Relaxed structures: CdGeAs2

In CdGeAs2, one Cd atom in 10 was replaced by Zn, Ag or In. All runs used one cell of 40 atoms, in which the atoms and the lattice relaxed.

CdGeAs2 (I-42d), relaxed in r2SCAN+rVV10:
{"group": "I-42d", "cell": {"a": 5.957, "c": 11.235}, "sites": [["As", "8d", 0.2216, 0.75, 0.625], ["Cd", "4a", 0, 0, 0], ["Ge", "4b", 0, 0, 0.5]]}

Zn substituting for Cd in CdGeAs2 (I-42d), 1 in 10, relaxed in r2SCAN:
{"group": "I-4", "cell": {"a": 13.297, "c": 11.302}, "sites": [["As", "8g", 0.0375, 0.3553, 0.1244], ["As", "8g", 0.0415, 0.8468, 0.8819], ["As", "8g", 0.0552, 0.8605, 0.3757], ["As", "8g", 0.0639, 0.3442, 0.6268], ["As", "8g", 0.2402, 0.7555, 0.1265], ["Cd", "2d", 0, 0.5, 0.75], ["Cd", "8g", 0.0983, 0.6983, 0.5009], ["Cd", "8g", 0.0998, 0.1982, 0.2472], ["Ge", "2b", 0, 0, 0.5], ["Ge", "2c", 0, 0.5, 0.25], ["Ge", "8g", 0.0997, 0.198, 0.7515], ["Ge", "8g", 0.1011, 0.703, 0.0002], ["Zn", "2a", 0, 0, 0]]}

Zn substituting for Cd in CdGeAs2 (I-42d), 1 in 10, relaxed in PBEsol:
{"group": "I-4", "cell": {"a": 13.226, "c": 11.305}, "sites": [["As", "8g", 0.0388, 0.3547, 0.1245], ["As", "8g", 0.0422, 0.8479, 0.882], ["As", "8g", 0.0545, 0.8592, 0.3756], ["As", "8g", 0.0625, 0.3449, 0.6267], ["As", "8g", 0.2417, 0.7548, 0.1266], ["Cd", "2d", 0, 0.5, 0.75], ["Cd", "8g", 0.0984, 0.6983, 0.5008], ["Cd", "8g", 0.0998, 0.198, 0.2471], ["Ge", "2b", 0, 0, 0.5], ["Ge", "2c", 0, 0.5, 0.25], ["Ge", "8g", 0.0996, 0.1981, 0.7516], ["Ge", "8g", 0.1012, 0.703, 0.0003], ["Zn", "2a", 0, 0, 0]]}

Zn substituting for Cd in CdGeAs2 (I-42d), 1 in 10, relaxed in r2SCAN+rVV10:
{"group": "I-4", "cell": {"a": 13.243, "c": 11.244}, "sites": [["As", "8g", 0.0375, 0.3552, 0.1244], ["As", "8g", 0.0415, 0.847, 0.882], ["As", "8g", 0.0551, 0.8603, 0.3757], ["As", "8g", 0.0638, 0.3443, 0.6269], ["As", "8g", 0.2405, 0.7555, 0.1265], ["Cd", "2d", 0, 0.5, 0.75], ["Cd", "8g", 0.0982, 0.6982, 0.5009], ["Cd", "8g", 0.0998, 0.1981, 0.2472], ["Ge", "2b", 0, 0, 0.5], ["Ge", "2c", 0, 0.5, 0.25], ["Ge", "8g", 0.0996, 0.1979, 0.7516], ["Ge", "8g", 0.1012, 0.7031, 0.0002], ["Zn", "2a", 0, 0, 0]]}

Zn substituting for Cd in CdGeAs2 (I-42d), 1 in 10, relaxed in HSE06:
{"group": "I-4", "cell": {"a": 13.313, "c": 11.318}, "sites": [["As", "8g", 0.0374, 0.3555, 0.1245], ["As", "8g", 0.0416, 0.8457, 0.8814], ["As", "8g", 0.0553, 0.8608, 0.3755], ["As", "8g", 0.0638, 0.3441, 0.6267], ["As", "8g", 0.2399, 0.7556, 0.1263], ["Cd", "2d", 0, 0.5, 0.75], ["Cd", "8g", 0.0985, 0.6985, 0.5008], ["Cd", "8g", 0.0998, 0.1983, 0.2474], ["Ge", "2b", 0, 0, 0.5], ["Ge", "2c", 0, 0.5, 0.25], ["Ge", "8g", 0.0997, 0.1982, 0.7515], ["Ge", "8g", 0.101, 0.7026, 0.0002], ["Zn", "2a", 0, 0, 0]]}

Ag substituting for Cd in CdGeAs2 (I-42d), 1 in 10, relaxed in r2SCAN:
{"group": "I-4", "cell": {"a": 13.367, "c": 11.248}, "sites": [["Ag", "2a", 0, 0, 0], ["As", "8g", 0.0383, 0.3552, 0.1255], ["As", "8g", 0.0429, 0.8416, 0.8817], ["As", "8g", 0.056, 0.8618, 0.374], ["As", "8g", 0.0602, 0.3437, 0.6251], ["As", "8g", 0.239, 0.755, 0.1264], ["Cd", "2d", 0, 0.5, 0.75], ["Cd", "8g", 0.1, 0.197, 0.2474], ["Cd", "8g", 0.1009, 0.7002, 0.4991], ["Ge", "2b", 0, 0, 0.5], ["Ge", "2c", 0, 0.5, 0.25], ["Ge", "8g", 0.0983, 0.1999, 0.7519], ["Ge", "8g", 0.1006, 0.6998, 0.9996]]}

Ag substituting for Cd in CdGeAs2 (I-42d), 1 in 10, relaxed in PBEsol:
{"group": "I-4", "cell": {"a": 13.271, "c": 11.27}, "sites": [["Ag", "2a", 0, 0, 0], ["As", "8g", 0.0396, 0.3542, 0.1256], ["As", "8g", 0.0434, 0.844, 0.8816], ["As", "8g", 0.0552, 0.8603, 0.3742], ["As", "8g", 0.0591, 0.3446, 0.6248], ["As", "8g", 0.2402, 0.7548, 0.1263], ["Cd", "2d", 0, 0.5, 0.75], ["Cd", "8g", 0.1004, 0.1971, 0.2479], ["Cd", "8g", 0.1008, 0.7, 0.4991], ["Ge", "2b", 0, 0, 0.5], ["Ge", "2c", 0, 0.5, 0.25], ["Ge", "8g", 0.098, 0.1998, 0.7517], ["Ge", "8g", 0.1005, 0.7004, 0.9993]]}

Ag substituting for Cd in CdGeAs2 (I-42d), 1 in 10, relaxed in r2SCAN+rVV10:
{"group": "I-4", "cell": {"a": 13.313, "c": 11.185}, "sites": [["Ag", "2a", 0, 0, 0], ["As", "8g", 0.0384, 0.355, 0.1256], ["As", "8g", 0.0429, 0.8418, 0.8819], ["As", "8g", 0.056, 0.8617, 0.374], ["As", "8g", 0.06, 0.3438, 0.6251], ["As", "8g", 0.2392, 0.7549, 0.1265], ["Cd", "2d", 0, 0.5, 0.75], ["Cd", "8g", 0.1, 0.1969, 0.2474], ["Cd", "8g", 0.101, 0.7002, 0.4989], ["Ge", "2b", 0, 0, 0.5], ["Ge", "2c", 0, 0.5, 0.25], ["Ge", "8g", 0.0983, 0.1999, 0.7521], ["Ge", "8g", 0.1007, 0.6997, 0.9996]]}

Ag substituting for Cd in CdGeAs2 (I-42d), 1 in 10, relaxed in HSE06:
{"group": "I-4", "cell": {"a": 13.399, "c": 11.232}, "sites": [["Ag", "2a", 0, 0, 0], ["As", "8g", 0.0379, 0.3555, 0.1253], ["As", "8g", 0.0431, 0.8405, 0.8824], ["As", "8g", 0.0562, 0.8623, 0.3737], ["As", "8g", 0.06, 0.3433, 0.6254], ["As", "8g", 0.239, 0.7548, 0.1265], ["Cd", "2d", 0, 0.5, 0.75], ["Cd", "8g", 0.0996, 0.1971, 0.247], ["Cd", "8g", 0.101, 0.7005, 0.4988], ["Ge", "2b", 0, 0, 0.5], ["Ge", "2c", 0, 0.5, 0.25], ["Ge", "8g", 0.0985, 0.1998, 0.7526], ["Ge", "8g", 0.101, 0.699, 0.9996]]}

In substituting for Cd in CdGeAs2 (I-42d), 1 in 10, relaxed in r2SCAN:
{"group": "I-4", "cell": {"a": 13.381, "c": 11.393}, "sites": [["As", "8g", 0.0392, 0.3563, 0.1246], ["As", "8g", 0.0451, 0.8387, 0.8731], ["As", "8g", 0.0551, 0.8602, 0.3767], ["As", "8g", 0.0625, 0.3445, 0.6263], ["As", "8g", 0.24, 0.7559, 0.1256], ["Cd", "2d", 0, 0.5, 0.75], ["Cd", "8g", 0.0986, 0.202, 0.2509], ["Cd", "8g", 0.0986, 0.699, 0.5017], ["Ge", "2b", 0, 0, 0.5], ["Ge", "2c", 0, 0.5, 0.25], ["Ge", "8g", 0.1007, 0.6999, 0.0021], ["Ge", "8g", 0.102, 0.1988, 0.7485], ["In", "2a", 0, 0, 0]]}

In substituting for Cd in CdGeAs2 (I-42d), 1 in 10, relaxed in PBEsol:
{"group": "I-4", "cell": {"a": 13.301, "c": 11.395}, "sites": [["As", "8g", 0.0405, 0.3557, 0.1244], ["As", "8g", 0.046, 0.8392, 0.8727], ["As", "8g", 0.0545, 0.859, 0.3766], ["As", "8g", 0.0612, 0.3453, 0.6263], ["As", "8g", 0.2415, 0.7549, 0.1255], ["Cd", "2d", 0, 0.5, 0.75], ["Cd", "8g", 0.0983, 0.2019, 0.2506], ["Cd", "8g", 0.0985, 0.6991, 0.5015], ["Ge", "2b", 0, 0, 0.5], ["Ge", "2c", 0, 0.5, 0.25], ["Ge", "8g", 0.1009, 0.6997, 0.0021], ["Ge", "8g", 0.1021, 0.199, 0.7487], ["In", "2a", 0, 0, 0]]}

In substituting for Cd in CdGeAs2 (I-42d), 1 in 10, relaxed in r2SCAN+rVV10:
{"group": "I-4", "cell": {"a": 13.328, "c": 11.331}, "sites": [["As", "8g", 0.0393, 0.3562, 0.1245], ["As", "8g", 0.0452, 0.8387, 0.873], ["As", "8g", 0.055, 0.86, 0.3767], ["As", "8g", 0.0624, 0.3446, 0.6263], ["As", "8g", 0.2402, 0.7558, 0.1255], ["Cd", "2d", 0, 0.5, 0.75], ["Cd", "8g", 0.0985, 0.699, 0.5017], ["Cd", "8g", 0.0986, 0.202, 0.2509], ["Ge", "2b", 0, 0, 0.5], ["Ge", "2c", 0, 0.5, 0.25], ["Ge", "8g", 0.1008, 0.6999, 0.002], ["Ge", "8g", 0.102, 0.1988, 0.7485], ["In", "2a", 0, 0, 0]]}

In substituting for Cd in CdGeAs2 (I-42d), 1 in 10, relaxed in HSE06:
{"group": "I-4", "cell": {"a": 13.392, "c": 11.416}, "sites": [["As", "8g", 0.0388, 0.3563, 0.1247], ["As", "8g", 0.0448, 0.8386, 0.8735], ["As", "8g", 0.0551, 0.8606, 0.3766], ["As", "8g", 0.0629, 0.3445, 0.6261], ["As", "8g", 0.2395, 0.7561, 0.1256], ["Cd", "2d", 0, 0.5, 0.75], ["Cd", "8g", 0.0987, 0.699, 0.5015], ["Cd", "8g", 0.0987, 0.2019, 0.2508], ["Ge", "2b", 0, 0, 0.5], ["Ge", "2c", 0, 0.5, 0.25], ["Ge", "8g", 0.1007, 0.7, 0.0021], ["Ge", "8g", 0.1018, 0.1988, 0.7485], ["In", "2a", 0, 0, 0]]}
